Relaxed structures: SbInPAs

Hydrostatic pressure was applied to SbInPAs. The atoms and the lattice relaxed at each pressure.

SbInPAs (R3m), unstable to distortion according to a learned potential, relaxed in rev-vdW-DF2 (VASP):
{"group": "R3m", "cell": {"a": 4.106, "c": 24.922}, "sites": [["As", "3a", 0, 0, 0.1129], ["In", "3a", 0, 0, 0.9998], ["P", "3a", 0, 0, 0.6338], ["Sb", "3a", 0, 0, 0.5035]]}

SbInPAs (R3m), at 1 GPa, relaxed in r2SCAN+rVV10 (VASP):
{"group": "R3m", "cell": {"a": 4.051, "c": 24.684}, "sites": [["As", "3a", 0, 0, 0.1123], ["In", "3a", 0, 0, 0.0001], ["P", "3a", 0, 0, 0.6348], ["Sb", "3a", 0, 0, 0.5029]]}

SbInPAs (R3m), at 1 GPa, relaxed in rev-vdW-DF2 (VASP):
{"group": "R3m", "cell": {"a": 4.076, "c": 24.551}, "sites": [["As", "3a", 0, 0, 0.113], ["In", "3a", 0, 0, 0.9997], ["P", "3a", 0, 0, 0.6324], ["Sb", "3a", 0, 0, 0.5048]]}

SbInPAs (R3m), at 2 GPa, relaxed in r2SCAN+rVV10 (VASP):
{"group": "R3m", "cell": {"a": 4.027, "c": 24.335}, "sites": [["As", "3a", 0, 0, 0.8875], ["In", "3a", 0, 0, 0], ["P", "3a", 0, 0, 0.3667], ["Sb", "3a", 0, 0, 0.4959]]}

SbInPAs (R3m), at 2 GPa, relaxed in rev-vdW-DF2 (VASP):
{"group": "R3m", "cell": {"a": 4.048, "c": 24.294}, "sites": [["As", "3a", 0, 0, 0.113], ["In", "3a", 0, 0, 0.9998], ["P", "3a", 0, 0, 0.6314], ["Sb", "3a", 0, 0, 0.5057]]}

SbInPAs (R3m), at 4 GPa, relaxed in r2SCAN+rVV10 (VASP):
{"group": "R3m", "cell": {"a": 3.978, "c": 23.917}, "sites": [["As", "3a", 0, 0, 0.1126], ["In", "3a", 0, 0, 0.0002], ["P", "3a", 0, 0, 0.6314], ["Sb", "3a", 0, 0, 0.5058]]}

SbInPAs (R3m), at 4 GPa, relaxed in rev-vdW-DF2 (VASP):
{"group": "R3m", "cell": {"a": 3.992, "c": 23.96}, "sites": [["As", "3a", 0, 0, 0.113], ["In", "3a", 0, 0, 0.0001], ["P", "3a", 0, 0, 0.6298], ["Sb", "3a", 0, 0, 0.5071]]}
